Ca2Sn2AsP (P4mm)

The starting structure is a calculated one from the Open Quantum Materials Database.

The geometry is from r2SCAN (our DFT code, 500 eV cutoff) under symmetry constraints. Values from the hybrid HSE06 (our DFT code) and PBEsol (our DFT code) follow a separate relaxation.

Computing times, on virtual CPUs of a shared AMD EPYC server
Method | k-points | One run
r2SCAN (our DFT code) | 9×9×4 | 61 s on 1 CPU
PBEsol (our DFT code) | 9×9×4 | 33 s on 1 CPU
r2SCAN+D3(BJ) (GPAW) | 9×9×4 | not given
mBEEF (VASP) | 9×9×4 | not given
HSE06 (our DFT code) | 9×9×4 | 50 s on 6 CPUs
One run is the wall time to compute the 6-atom cell from scratch, at fixed geometry with those k-points, plus any analysis of its bands, orbitals and charges, which differs between methods.

The formation energy's elemental references include orthorhombic P. HSE06 tends to make a metal's bands too wide and its moments too large, so a GGA is often nearer to measurement. The density of states is a broadened average over interpolated bands, and can be 20% or more from the value at the Fermi level itself. The k-mesh alone can make changes of about 3% in the density of states, so its trend here is hardly resolved.

The crystal is tetragonal, P4mm (No. 99), with a = 4.217 Å, c = 8.919 Å. Its sites are P 1b (1/2, 1/2, 0.993); Ca 1a (0, 0, 0.001), 1b (1/2, 1/2, 0.318); As 1a (0, 0, 0.333); Sn 1a (0, 0, 0.619), 1b (1/2, 1/2, 0.716).

Property | Method and value
Formation energy (eV/atom) | r2SCAN gives −0.861, HSE06 gives −0.786, PBEsol gives −0.764
Volume per atom (Å³) | r2SCAN gives 26.43, HSE06 gives 26.47, PBEsol gives 25.62
Bulk modulus (GPa) | r2SCAN gives 49, HSE06 gives 48, PBEsol gives 49
Density of states within 0.4 eV of E_F (states/eV per atom) | r2SCAN gives 0.22, HSE06 gives 0.19, PBEsol gives 0.23
Shear modulus (GPa) | r2SCAN gives 29, HSE06 gives 28, PBEsol gives 28
Debye temperature from elasticity (K) | r2SCAN gives 286, HSE06 gives 278, PBEsol gives 277

It has no band gap in r2SCAN. It has none in HSE06 either.

At 0 K, PBEsol finds no imaginary vibration at the zone centre.